Relaxed structures: TaNb3O8

In TaNb3O8, a fraction x of the Nb atoms was replaced by Ti. Every composition used one cell of 12 atoms with 3 of these sites, and the atoms and the lattice relaxed.

TaTiNb2O8 (Pmmm), spin-polarized, unstable to distortion according to a learned potential, relaxed in r2SCAN (VASP):
{"group": "Pmmm", "cell": {"a": 2.966, "b": 6.809, "c": 6.867}, "sites": [["Nb", "1f", 0.5, 0.5, 0], ["Nb", "1g", 0, 0.5, 0.5], ["O", "2o", 0.5, 0.1993, 0], ["O", "2p", 0.5, 0.2898, 0.5], ["O", "2q", 0, 0, 0.2999], ["O", "2r", 0, 0.5, 0.2101], ["Ta", "1d", 0.5, 0, 0.5], ["Ti", "1a", 0, 0, 0]]}

TaTiNb2O8 (Pmmm), spin-polarized, unstable to distortion according to a learned potential, relaxed in PBEsol (Quantum ESPRESSO) (doubtful):
{"group": "Pmmm", "cell": {"a": 2.932, "b": 6.801, "c": 6.865}, "sites": [["Nb", "1f", 0.5, 0.5, 0], ["Nb", "1g", 0, 0.5, 0.5], ["O", "2o", 0.5, 0.1976, 0], ["O", "2p", 0.5, 0.2901, 0.5], ["O", "2q", 0, 0, 0.2972], ["O", "2r", 0, 0.5, 0.2098], ["Ta", "1d", 0.5, 0, 0.5], ["Ti", "1a", 0, 0, 0]]}

TaTi2NbO8 (Pmmm), spin-polarized, relaxed in PBEsol (Quantum ESPRESSO) (doubtful):
{"group": "Pmmm", "cell": {"a": 2.966, "b": 6.618, "c": 6.752}, "sites": [["Nb", "1f", 0.5, 0.5, 0], ["O", "2o", 0.5, 0.1956, 0], ["O", "2p", 0.5, 0.3011, 0.5], ["O", "2q", 0, 0, 0.2983], ["O", "2r", 0, 0.5, 0.2069], ["Ta", "1d", 0.5, 0, 0.5], ["Ti", "1a", 0, 0, 0], ["Ti", "1g", 0, 0.5, 0.5]]}

TaTi3O8 (Pmmm), relaxed in PBEsol (Quantum ESPRESSO):
{"group": "Pmmm", "cell": {"a": 2.969, "b": 6.56, "c": 6.613}, "sites": [["O", "2o", 0.5, 0.1943, 0], ["O", "2p", 0.5, 0.3016, 0.5], ["O", "2q", 0, 0, 0.2994], ["O", "2r", 0, 0.5, 0.1973], ["Ta", "1d", 0.5, 0, 0.5], ["Ti", "1a", 0, 0, 0], ["Ti", "1f", 0.5, 0.5, 0], ["Ti", "1g", 0, 0.5, 0.5]]}
